Relaxed structures: SrAgSF

In SrAgSF, one Sr atom in 8 was replaced by Lu or Bi. All runs used one cell of 32 atoms, in which the atoms and the lattice relaxed.

Lu substituting for Sr in SrAgSF (P4/nmm), 1 in 8, relaxed in PBEsol (VASP):
{"group": "I4mm", "cell": {"a": 8.004, "c": 17.896}, "sites": [["Ag", "8d", 0, 0.2496, 0.003], ["Ag", "8d", 0, 0.251, 0.4985], ["F", "8d", 0, 0.2308, 0.7442], ["F", "8d", 0, 0.2543, 0.2501], ["Lu", "2a", 0, 0, 0.674], ["S", "2a", 0, 0, 0.4015], ["S", "2a", 0, 0, 0.9046], ["S", "4b", 0, 0.5, 0.402], ["S", "8c", 0.2379, 0.2379, 0.6005], ["Sr", "2a", 0, 0, 0.1719], ["Sr", "4b", 0, 0.5, 0.1685], ["Sr", "8c", 0.2498, 0.2498, 0.8304]]}

Bi substituting for Sr in SrAgSF (P4/nmm), 1 in 8, relaxed in PBEsol (VASP):
{"group": "I4mm", "cell": {"a": 8.059, "c": 17.966}, "sites": [["Ag", "8d", 0, 0.2502, 0.4973], ["Ag", "8d", 0, 0.2502, 0.0021], ["Bi", "2a", 0, 0, 0.6532], ["F", "8d", 0, 0.2503, 0.2507], ["F", "8d", 0, 0.2508, 0.7505], ["S", "2a", 0, 0, 0.4023], ["S", "2a", 0, 0, 0.9068], ["S", "4b", 0, 0.5, 0.4053], ["S", "8c", 0.2446, 0.2446, 0.598], ["Sr", "2a", 0, 0, 0.174], ["Sr", "4b", 0, 0.5, 0.1724], ["Sr", "8c", 0.2476, 0.2476, 0.8284]]}
